Crystal record: FeAu7 (Fm-3m)

This crystal was modelled from CrAu7 (Fm-3m; itself made from MoZn7 by substitution) by replacing Cr by Fe.

Method
Structure relaxed by PBEsol in a DFT program. Relaxed separately: the machine-learned potential PET-OMat-S.

Computing times, on virtual CPUs of a shared Intel Xeon (Granite Rapids) server
Method | k-points | One run
PBEsol | 8×8×8 | 2 min on 1 CPU
PET-OMat-S | n/a | under 1 s on 1 CPU
One run is the wall time to compute the 8-atom cell from scratch, at fixed geometry with those k-points, plus any analysis of its bands, orbitals and charges, which differs between methods.

The density of states is a broadened average over interpolated bands, and can be 20% or more from the value at the Fermi level itself. Bulk FeAu7 was computed with parallel spins. At its relaxed geometry under PBEsol, the lower of two antiparallel starts ends about 75 meV per magnetic atom lower, so the moment, gap and stability given are not the ground state's.

Properties
Property | Method and value
Formation energy (eV/atom) | PBEsol gives 0.123, PET-OMat-S gives 0.091
Spin moment per atom (μB) | PBEsol gives 0.39
Volume per atom (Å³) | PBEsol gives 16.57, PET-OMat-S gives 17.43
Bulk modulus (GPa) | PET-OMat-S gives 136
Density of states at E_F (states/eV per atom) | PBEsol gives 1.00

It has no band gap in PBEsol, and the states at the Fermi level are mainly Fe d and Au d.

Stability
At 0 K, PET-OMat-S finds no imaginary vibration in a supercell of 64 atoms. In PBEsol it is unstable against its elements.

Structure
data_FeAu7
_symmetry_space_group_name_H-M 'Fm-3m'
_symmetry_Int_Tables_number 225
_cell_length_a 8.093
_cell_length_b 8.093
_cell_length_c 8.093
_cell_angle_alpha 90
_cell_angle_beta 90
_cell_angle_gamma 90
loop_
_atom_site_label
_atom_site_fract_x
_atom_site_fract_y
_atom_site_fract_z
Fe1 0 0 0
Au1 0 0.25 0.25
Au2 0 0 0.5